Relaxed structures: Al4Zr2C5

In Al4Zr2C5, one Al atom in 12 (site 2 of 2) was replaced by Fe or As. All runs used one cell of 33 atoms, in which the atoms and the lattice relaxed.

Al4Zr2C5 (R-3m), relaxed in SG4 (VASP):
{"group": "R-3m", "cell": {"a": 3.327, "c": 40.766}, "sites": [["Al", "6c", 0, 0, 0.0886], ["Al", "6c", 0, 0, 0.1894], ["C", "3a", 0, 0, 0], ["C", "6c", 0, 0, 0.1362], ["C", "6c", 0, 0, 0.2665], ["Zr", "6c", 0, 0, 0.3662]]}

Fe substituting for Al (site 2 of 2) in Al4Zr2C5 (R-3m), 1 in 12, relaxed in r2SCAN (our DFT code):
33
Lattice="-5.0081 -2.8914 0.0001 -0.0001 -5.7827 0 1.6693 0.9638 13.5489" pbc="T T T"
Zr -3.337 -5.782 0.019
Zr -0.001 -5.782 0.02
Zr -1.67 -2.893 0.02
C -3.339 -3.855 1.344
C 0 -3.855 1.345
C -1.669 -0.964 1.344
Zr -1.672 -4.82 2.702
Zr -3.336 -1.929 2.704
Zr 0 -1.924 2.704
C -3.4 -5.818 4.129
C 0 -5.712 4.129
C -1.608 -2.927 4.129
Fe 0 -3.855 4.836
Al -3.339 -3.855 4.971
Al -1.669 -0.964 4.971
C 0 -3.855 6.618
C -3.339 -3.855 6.884
C -1.669 -0.964 6.884
Al -3.341 -5.784 7.186
Al 0 -5.78 7.186
Al -1.667 -2.893 7.186
Al -3.339 -3.855 9.012
Al -1.669 -0.964 9.012
C -3.344 -5.786 9.315
C 0 -5.777 9.314
Al 0 -3.855 9.272
C -1.664 -2.894 9.314
Al -3.316 -5.769 11.276
Al -1.693 -2.878 11.275
Al 0 -0.027 11.275
C -3.339 -3.853 12.132
C -0.002 -3.856 12.093
C -1.668 -0.965 12.132

Fe substituting for Al (site 2 of 2) in Al4Zr2C5 (R-3m), 1 in 12, relaxed in PBEsol (our DFT code):
33
Lattice="-4.9905 -2.8813 0.0001 -0.0001 -5.7623 0 1.6634 0.9604 13.4874" pbc="T T T"
Zr -3.325 -5.761 0.029
Zr -0.002 -5.762 0.03
Zr -1.664 -2.883 0.03
C -3.328 -3.841 1.336
C 0 -3.841 1.337
C -1.663 -0.961 1.336
Zr -1.671 -4.806 2.675
Zr -3.319 -1.925 2.677
Zr 0 -1.912 2.677
C -3.4 -5.804 4.094
C 0 -5.678 4.094
C -1.591 -2.923 4.094
Fe 0 -3.842 4.773
Al -3.327 -3.842 4.927
Al -1.664 -0.96 4.927
C 0 -3.842 6.543
C -3.327 -3.842 6.845
C -1.664 -0.96 6.845
Al -3.337 -5.768 7.152
Al 0 -5.751 7.152
Al -1.654 -2.887 7.152
Al -3.327 -3.842 8.987
Al -1.664 -0.96 8.987
C -3.331 -5.765 9.279
C 0 -5.758 9.278
Al 0 -3.841 9.284
C -1.66 -2.883 9.278
Al -3.298 -5.746 11.249
Al -1.693 -2.864 11.248
Al 0 -0.034 11.248
C -0.003 -3.843 12.042
C -3.327 -3.839 12.095
C -1.661 -0.962 12.095

Fe substituting for Al (site 2 of 2) in Al4Zr2C5 (R-3m), 1 in 12, relaxed in SG4 (VASP):
33
Lattice="-4.9848 -2.878 0.0001 -0.0001 -5.7557 0 1.6615 0.9592 13.4639" pbc="T T T"
Zr -3.321 -5.754 0.027
Zr -0.002 -5.755 0.027
Zr -1.662 -2.88 0.027
C -3.324 -3.837 1.336
C 0 -3.837 1.337
C -1.662 -0.96 1.336
Zr -1.668 -4.8 2.674
Zr -3.316 -1.922 2.676
Zr 0 -1.911 2.676
C -3.393 -5.796 4.091
C 0 -5.675 4.091
C -1.592 -2.918 4.091
Fe 0 -3.837 4.776
Al -3.323 -3.837 4.922
Al -1.662 -0.959 4.922
C 0 -3.837 6.556
C -3.323 -3.837 6.836
C -1.662 -0.959 6.836
Al -3.33 -5.76 7.136
Al 0 -5.748 7.136
Al -1.655 -2.882 7.136
Al -3.323 -3.837 8.971
Al -1.662 -0.959 8.971
Al 0 -3.837 9.233
C -3.327 -5.758 9.26
C 0 -5.751 9.259
C -1.658 -2.88 9.259
Al -3.298 -5.741 11.224
Al -1.687 -2.864 11.223
Al 0 -0.029 11.223
C -0.002 -3.839 12.029
C -3.323 -3.835 12.071
C -1.66 -0.961 12.071

Fe substituting for Al (site 2 of 2) in Al4Zr2C5 (R-3m), 1 in 12, relaxed in HSE06 (our DFT code):
33
Lattice="-4.9959 -2.8844 0 -0.0001 -5.7687 0 1.6653 0.9614 13.5175" pbc="T T T"
Zr -3.33 -5.768 0.02
Zr -0.002 -5.766 0.02
Zr -1.664 -2.887 0.02
C -3.331 -3.846 1.348
C 0 -3.846 1.343
C -1.665 -0.962 1.348
Zr -3.331 -7.691 2.701
Zr -1.664 -4.806 2.7
Zr 0 -1.924 2.701
C -3.38 -5.797 4.097
C 0 -5.712 4.097
C -1.616 -2.913 4.097
Fe 0 -3.846 4.829
Al -3.331 -3.846 4.955
Al -1.665 -0.961 4.955
C 0 -3.846 6.59
C -3.331 -3.846 6.866
C -1.665 -0.961 6.866
Al -3.334 -5.77 7.16
Al 0 -5.765 7.16
Al -1.663 -2.886 7.16
Al -3.331 -3.846 8.987
Al -1.665 -0.961 8.987
Al 0 -3.846 9.246
C -3.337 -5.772 9.3
C 0 -5.762 9.299
C -1.659 -2.888 9.299
Al -3.307 -5.755 11.254
Al -1.689 -2.871 11.254
Al 0 -0.027 11.254
C -3.331 -3.843 12.126
C -0.003 -3.847 12.092
C -1.663 -0.963 12.126

As substituting for Al (site 2 of 2) in Al4Zr2C5 (R-3m), 1 in 12, relaxed in r2SCAN (our DFT code):
33
Lattice="-5.0006 -2.8871 0.0001 -0.0001 -5.774 0 1.6667 0.9623 13.7297" pbc="T T T"
C -3.334 -3.849 1.341
C 0.001 -3.849 1.348
C -1.667 -0.963 1.341
Zr -1.677 -4.818 2.627
Zr -3.323 -1.931 2.631
Zr 0 -1.912 2.631
C -3.377 -5.799 4.178
C 0 -5.725 4.178
C -1.624 -2.912 4.178
As 0 -3.85 4.961
Al -3.334 -3.85 5.066
Al -1.667 -0.962 5.066
C 0 -3.849 6.828
C -3.334 -3.849 6.992
C -1.667 -0.962 6.992
Al -3.343 -5.779 7.343
Al 0 -5.764 7.344
Al -1.658 -2.892 7.344
Al -3.334 -3.849 9.153
Al -1.667 -0.962 9.152
Al 0 -3.849 9.437
C -3.337 -5.776 9.463
C 0 -5.77 9.463
C -1.664 -2.889 9.463
Al -3.305 -5.757 11.418
Al -1.696 -2.87 11.419
Al 0 -0.033 11.419
C -0.001 -3.85 12.229
C -3.334 -3.849 12.281
C -1.666 -0.963 12.281
Zr -3.336 -7.694 13.705
Zr -1.669 -4.813 13.705
Zr 0.003 -1.929 13.704

As substituting for Al (site 2 of 2) in Al4Zr2C5 (R-3m), 1 in 12, relaxed in PBEsol (our DFT code):
33
Lattice="-4.9854 -2.8783 0.0001 -0.0001 -5.7565 0 1.6617 0.9594 13.6641" pbc="T T T"
C -3.324 -3.837 1.334
C 0.001 -3.837 1.338
C -1.662 -0.96 1.334
Zr -1.674 -4.804 2.612
Zr -3.311 -1.926 2.615
Zr 0 -1.904 2.615
C -3.368 -5.782 4.134
C 0 -5.706 4.134
C -1.618 -2.903 4.134
As 0 -3.838 4.918
Al -3.324 -3.838 5.02
Al -1.662 -0.959 5.02
C 0 -3.838 6.789
C -3.324 -3.838 6.951
C -1.662 -0.959 6.951
Al -3.332 -5.761 7.299
Al 0 -5.747 7.299
Al -1.653 -2.883 7.299
Al -3.324 -3.838 9.121
Al -1.662 -0.96 9.121
C -3.326 -5.758 9.424
C 0 -5.754 9.425
Al 0 -3.838 9.389
C -1.66 -2.88 9.425
Al -3.296 -5.741 11.383
Al -1.689 -2.862 11.385
Al 0 -0.032 11.385
C -3.324 -3.837 12.244
C -0.001 -3.838 12.196
C -1.661 -0.96 12.244
Zr -1.664 -4.799 13.649
Zr 1.659 -4.791 13.649
Zr 0.004 -1.924 13.649

As substituting for Al (site 2 of 2) in Al4Zr2C5 (R-3m), 1 in 12, relaxed in SG4 (VASP):
33
Lattice="-4.9792 -2.8747 0 -0.0001 -5.7493 0 1.6597 0.9582 13.6413" pbc="T T T"
C -3.32 -3.833 1.331
C 0.001 -3.833 1.336
C -1.66 -0.959 1.331
Zr -1.672 -4.798 2.611
Zr -3.307 -1.924 2.614
Zr 0 -1.902 2.614
C -3.362 -5.774 4.13
C 0 -5.701 4.129
C -1.618 -2.899 4.129
As 0 -3.833 4.915
Al -3.319 -3.833 5.014
Al -1.66 -0.958 5.014
C 0 -3.833 6.787
C -3.32 -3.833 6.941
C -1.66 -0.958 6.941
Al -3.327 -5.754 7.287
Al 0 -5.741 7.287
Al -1.653 -2.879 7.287
Al -3.32 -3.833 9.108
Al -1.66 -0.958 9.108
C -3.322 -5.751 9.405
C 0 -5.747 9.406
Al 0 -3.833 9.362
C -1.658 -2.876 9.406
Al -3.293 -5.734 11.36
Al -1.686 -2.859 11.361
Al 0 -0.03 11.361
C -3.319 -3.832 12.22
C -0.001 -3.833 12.175
C -1.659 -0.959 12.22
Zr -1.662 -4.793 13.624
Zr 1.657 -4.785 13.624
Zr 0.004 -1.922 13.624

As substituting for Al (site 2 of 2) in Al4Zr2C5 (R-3m), 1 in 12, relaxed in HSE06 (our DFT code):
33
Lattice="-4.9852 -2.8782 0.0001 -0.0001 -5.7562 0 1.6616 0.9593 13.6937" pbc="T T T"
C -3.324 -3.837 1.34
C 0.001 -3.837 1.344
C -1.662 -0.96 1.34
Zr -1.673 -4.803 2.619
Zr -3.312 -1.925 2.623
Zr 0 -1.905 2.623
C -3.374 -5.785 4.156
C 0 -5.699 4.156
C -1.612 -2.907 4.156
As 0 -3.838 4.934
Al -3.323 -3.838 5.047
Al -1.662 -0.959 5.047
C 0 -3.838 6.795
C -3.324 -3.838 6.969
C -1.662 -0.959 6.969
Al -3.334 -5.762 7.32
Al 0 -5.744 7.32
Al -1.651 -2.884 7.32
Al -3.324 -3.838 9.131
Al -1.662 -0.96 9.131
C -3.327 -5.758 9.442
C 0 -5.752 9.442
Al 0 -3.838 9.413
C -1.658 -2.88 9.442
Al -3.294 -5.739 11.395
Al -1.691 -2.861 11.397
Al 0 -0.034 11.397
C -0.001 -3.838 12.215
C -3.323 -3.837 12.264
C -1.661 -0.96 12.264
Zr -1.664 -4.798 13.673
Zr 1.659 -4.791 13.673
Zr 0.004 -1.924 13.673
